Relaxed structures: NaCoO2

In NaCoO2, a fraction x of the Co atoms was replaced by In. Every composition used one cell of 12 atoms with 3 of these sites, and the atoms and the lattice relaxed.

Na3In2CoO6 (C2/m), relaxed in LDA (CP2K):
{"group": "C2/m", "cell": {"a": 5.393, "b": 9.33, "c": 5.552, "beta": 108.92}, "sites": [["Co", "2d", 0, 0.5, 0.5], ["In", "4h", 0, 0.167, 0.5], ["Na", "2a", 0, 0, 0], ["Na", "4g", 0, 0.3389, 0], ["O", "4i", 0.2325, 0.5, 0.2974], ["O", "8j", 0.2187, 0.3499, 0.7078]]}
